Computed properties of Li2MgSnSe3S (Pc)

This crystal was derived from Li2ZnSnS4 (Pc) by replacing Zn by Mg, then replacing 75% of the S by Se in an ordered pattern.

Structure relaxed by r2SCAN in the program VASP. Also run on that structure: the hybrid PBE0 (VASP). Relaxed separately: PBEsol (GPAW).

Computing times, on virtual CPUs of a shared Intel Xeon server
Method | k-points | One run
r2SCAN (VASP) | 5×4×3 | not given
r2SCAN (GPAW) | 5×4×3 | 4.5 min on 8 CPUs
PBEsol (GPAW) | 5×4×3 | 4.1 min on 4 CPUs
PBE0 (VASP) | 3×2×2 | not given
One run is the wall time to compute the 16-atom cell from scratch, at fixed geometry with those k-points, plus any analysis of its bands, orbitals and charges, which differs between methods.

The formation energy's elemental references include the S8 molecule.

The crystal is monoclinic (Pc). Its primitive cell in POSCAR format:
Li2MgSnSe3S
1.0
6.6854 0 -0.0095
0 7.1532 0
-6.6823 0 8.3463
Li Se S Mg Sn
4 6 2 2 2
Direct
0.0644 0.3234 0.673
0.8249 0.8598 0.4302
0.0644 0.6766 0.173
0.8249 0.1402 0.9302
0.6895 0.6679 0.1812
0.1833 0.6677 0.679
0.4383 0.1583 0.9285
0.4383 0.8417 0.4285
0.1833 0.3323 0.179
0.6895 0.3322 0.6812
0.9464 0.8201 0.9299
0.9464 0.1799 0.4299
0.5755 0.3243 0.1848
0.5755 0.6757 0.6848
0.3093 0.1733 0.4305
0.3093 0.8267 0.9305

At 0 K, the machine-learned potential SevenNet-0 finds no imaginary vibration in a supercell of 64 atoms.

Property | r2SCAN | PBE0 | PBEsol
Band gap (eV) | 2.51 | 3.72 | 1.93
Formation energy (eV/atom) | −1.148 | n/a | −0.955
Volume per atom (Å³) | 24.92 | n/a | 24.72
Harmonic-mean electron mass (m_e) | 0.396 | n/a | 0.313
Harmonic-mean hole mass (m_e) | 0.67 | n/a | 0.57

In r2SCAN the gap is direct; the valence edge is mainly Se p; the conduction edge is mainly Se p and Sn s.